Relaxed structures: Pd2B

In Pd2B, one Pd atom in 16 was replaced by Ge, Mo or W. All runs used one cell of 24 atoms, in which the atoms and the lattice relaxed.

Ge substituting for Pd in Pd2B (Pnnm), 1 in 16, relaxed in r2SCAN:
24
Lattice="-4.6378 5.2134 0 -4.6521 -5.2272 0 4.645 0.0069 6.3556" pbc="T T T"
Ge -3.586 -3.288 0
Pd -5.782 -1.823 0
B -4.651 0.037 0
Pd -3.445 1.791 0
Pd -5.812 3.414 0
B -4.612 5.157 0
B -2.311 -2.605 1.633
Pd -3.539 -0.848 1.59
Pd -5.767 0.847 1.598
Pd -1.135 0.797 1.569
B -2.308 2.592 1.586
Pd -3.506 4.358 1.601
Pd -3.431 1.754 3.147
Pd -3.439 -3.466 3.209
Pd -1.203 -1.764 3.192
B -4.649 -0.007 3.174
B -0.005 0 3.182
Pd -1.196 3.456 3.163
B -2.304 2.615 4.723
Pd -1.142 -4.424 4.787
B -2.315 -2.628 4.77
Pd -3.513 -0.862 4.755
Pd 1.106 -0.841 4.766
Pd -1.122 0.854 4.758

Ge substituting for Pd in Pd2B (Pnnm), 1 in 16, relaxed in PBEsol:
24
Lattice="-4.6233 5.1598 0 -4.653 -5.1871 0 4.6382 0.0137 6.2793" pbc="T T T"
Ge -3.625 -3.278 0
Pd -5.785 -1.799 0
B -4.64 0.024 0
Pd -3.449 1.769 0
Pd -5.791 3.357 0
B -4.617 5.083 0
Pd -1.148 0.785 1.548
B -2.295 -2.578 1.616
Pd -3.512 -0.841 1.571
Pd -5.767 0.827 1.578
B -2.307 2.566 1.568
Pd -3.481 4.326 1.58
B -4.64 -0.01 3.138
B -0.002 0.003 3.141
Pd -3.437 1.74 3.122
Pd -1.167 3.418 3.115
Pd -3.452 -3.434 3.158
Pd -1.182 -1.755 3.164
Pd -1.163 -4.388 4.731
B -2.322 -2.608 4.711
Pd -3.496 -0.847 4.7
Pd 1.126 -0.827 4.708
Pd -1.128 0.84 4.702
B -2.28 2.596 4.663

Ge substituting for Pd in Pd2B (Pnnm), 1 in 16, relaxed in HSE06:
24
Lattice="-4.6447 5.2027 0 -4.6696 -5.2258 0 4.6572 0.0116 6.2857" pbc="T T T"
Ge -3.617 -3.301 0
Pd -5.806 -1.822 0
B -4.656 0.033 0
Pd -3.447 1.782 0
Pd -5.84 3.381 0
B -4.661 5.1 0
Pd -1.116 0.816 1.55
B -2.309 -2.602 1.631
Pd -3.549 -0.859 1.569
Pd -5.777 0.843 1.577
B -2.318 2.594 1.567
Pd -3.515 4.355 1.577
B -4.658 -0.011 3.132
Pd -3.429 1.742 3.114
Pd -1.2 3.467 3.125
Pd -3.441 -3.472 3.172
Pd -1.213 -1.748 3.16
B -0.001 0 3.154
Pd -1.129 -4.398 4.736
B -2.33 -2.62 4.719
Pd -3.528 -0.859 4.709
Pd 1.109 -0.847 4.717
Pd -1.12 0.855 4.709
B -2.296 2.613 4.654

Mo substituting for Pd in Pd2B (Pnnm), 1 in 16, relaxed in r2SCAN:
24
Lattice="-4.7719 5.0523 0 -4.7878 -5.067 0 4.7799 0.0074 6.3218" pbc="T T T"
Mo -3.687 -3.174 0
Pd -6.014 -1.783 0
B -4.704 -0.07 0
B -9.529 -0.002 0
Pd -3.549 1.738 0
Pd -5.945 3.318 0
Pd -5.923 0.742 1.534
B -2.371 -2.565 1.554
Pd -3.603 -0.781 1.634
Pd -1.203 0.776 1.584
B -2.416 2.541 1.606
Pd -3.587 4.312 1.595
Pd -3.567 -3.332 3.149
Pd -1.205 -1.782 3.157
B -4.82 0.005 3.163
B -0.041 0.013 3.159
Pd -3.559 1.728 3.172
Pd -1.197 3.277 3.165
Pd -1.211 -4.283 4.737
B -2.424 -2.519 4.716
Pd 1.177 -0.773 4.687
Pd -3.595 -0.748 4.727
Pd -1.144 0.75 4.788
B -2.363 2.495 4.768

Mo substituting for Pd in Pd2B (Pnnm), 1 in 16, relaxed in PBEsol:
24
Lattice="-4.7643 4.9926 0 -4.7882 -5.0147 0 4.7763 0.0111 6.2584" pbc="T T T"
Mo -3.682 -3.152 0
Pd -6.005 -1.771 0
B -4.699 -0.076 0
B -9.545 -0.017 0
Pd -3.559 1.72 0
Pd -5.937 3.264 0
B -2.36 -2.531 1.549
Pd -5.929 0.723 1.519
Pd -3.591 -0.774 1.62
Pd -1.213 0.766 1.566
B -2.414 2.513 1.588
Pd -3.575 4.268 1.571
Pd -3.575 -3.291 3.114
Pd -1.19 -1.767 3.131
B -4.815 0.004 3.135
B -0.039 0.015 3.124
Pd -3.563 1.713 3.144
Pd -1.178 3.237 3.127
Pd 1.186 -0.763 4.638
Pd -1.225 -4.238 4.692
B -2.426 -2.491 4.671
Pd -3.587 -0.735 4.687
Pd -1.153 0.734 4.739
B -2.348 2.473 4.71

Mo substituting for Pd in Pd2B (Pnnm), 1 in 16, relaxed in HSE06:
24
Lattice="-4.7593 5.0839 0 -4.7649 -5.0891 0 4.7621 0.0026 6.2415" pbc="T T T"
Mo -3.685 -3.203 0
Pd -5.978 -1.778 0
B -9.503 0 0
B -4.69 -0.032 0
Pd -3.527 1.754 0
Pd -5.939 3.348 0
B -2.358 -2.589 1.532
Pd -5.899 0.758 1.515
Pd -3.602 -0.804 1.599
Pd -1.195 0.793 1.572
B -2.406 2.563 1.591
Pd -3.573 4.338 1.572
Pd -3.552 -3.354 3.111
Pd -1.2 -1.779 3.112
B -4.794 0.004 3.121
B -0.032 0.006 3.121
Pd -3.549 1.733 3.13
Pd -1.198 3.307 3.13
Pd 1.16 -0.802 4.642
Pd -1.198 -4.293 4.67
B -2.409 -2.523 4.65
Pd -3.575 -0.748 4.669
Pd -1.137 0.761 4.727
B -2.355 2.497 4.71

W substituting for Pd in Pd2B (Pnnm), 1 in 16, relaxed in r2SCAN:
24
Lattice="-4.7509 5.0965 0 -4.7523 -5.0975 0 4.7516 0.0005 6.3202" pbc="T T T"
W -3.679 -3.185 0
Pd -5.953 -1.792 0
B -9.466 0.003 0
B -4.673 -0.037 0
Pd -3.529 1.766 0
Pd -5.909 3.354 0
Pd -5.89 0.758 1.531
B -2.347 -2.588 1.556
Pd -3.595 -0.805 1.625
Pd -1.191 0.801 1.584
B -2.411 2.57 1.61
Pd -3.565 4.354 1.597
Pd -1.198 -1.788 3.15
Pd -3.543 -3.367 3.152
B -4.797 0.005 3.159
B -0.046 0.006 3.161
Pd -3.542 1.73 3.168
Pd -1.197 3.309 3.17
Pd -1.191 -4.296 4.736
B -2.411 -2.527 4.71
Pd 1.157 -0.804 4.695
Pd -3.566 -0.743 4.723
Pd -1.138 0.758 4.789
B -2.346 2.509 4.764

W substituting for Pd in Pd2B (Pnnm), 1 in 16, relaxed in PBEsol:
24
Lattice="-4.7409 5.0343 0 -4.7584 -5.0503 0 4.7497 0.008 6.2536" pbc="T T T"
W -3.672 -3.175 0
Pd -5.948 -1.783 0
B -4.667 -0.052 0
Pd -3.537 1.742 0
Pd -5.902 3.296 0
B -4.737 5.027 0
Pd -5.896 0.736 1.514
B -2.338 -2.554 1.552
Pd -3.582 -0.801 1.613
Pd -1.204 0.788 1.566
B -2.406 2.542 1.59
Pd -3.553 4.308 1.572
Pd -3.556 -3.328 3.116
Pd -1.184 -1.772 3.126
B -4.793 0.002 3.128
B -0.043 0.01 3.125
Pd -3.547 1.715 3.138
Pd -1.175 3.27 3.128
Pd 1.168 -0.793 4.641
Pd -1.212 -4.254 4.688
B -2.414 -2.501 4.664
Pd -3.562 -0.734 4.682
Pd -1.147 0.744 4.739
B -2.329 2.488 4.701

W substituting for Pd in Pd2B (Pnnm), 1 in 16, relaxed in HSE06:
24
Lattice="-4.7446 5.1143 0 -4.7432 -5.1128 0 4.7439 -0.0008 6.2429" pbc="T T T"
W -3.692 -3.203 0
Pd -5.939 -1.787 0
B -9.461 -0.009 0
B -4.665 -0.012 0
Pd -3.519 1.776 0
Pd -5.916 3.37 0
B -2.339 -2.608 1.539
Pd -5.876 0.765 1.515
Pd -3.598 -0.824 1.595
Pd -1.184 0.814 1.57
B -2.407 2.585 1.595
Pd -3.556 4.37 1.574
Pd -3.536 -3.381 3.117
Pd -1.195 -1.784 3.11
B -4.781 0.002 3.119
B -0.037 0.001 3.124
Pd -3.537 1.732 3.126
Pd -1.196 3.329 3.133
B -2.406 -2.528 4.648
Pd 1.146 -0.824 4.648
Pd -1.183 -4.299 4.673
Pd -3.556 -0.744 4.669
Pd -1.132 0.765 4.728
B -2.34 2.506 4.704
